Relaxed structures: Pb2SeS

In Pb2SeS, every Pb atom was replaced by Mg, Ge or Sn. Each began in the structure of Pb2SeS, and the atoms and the lattice relaxed within its symmetry.

Sn2SeS (P4/mmm), held on the lattice of Pb2SeS, relaxed in PBEsol (Quantum ESPRESSO):
{"group": "P4/mmm", "cell": {"a": 4.245, "c": 5.999}, "sites": [["S", "1b", 0, 0, 0.5], ["Se", "1c", 0.5, 0.5, 0], ["Sn", "1a", 0, 0, 0], ["Sn", "1d", 0.5, 0.5, 0.5]]}
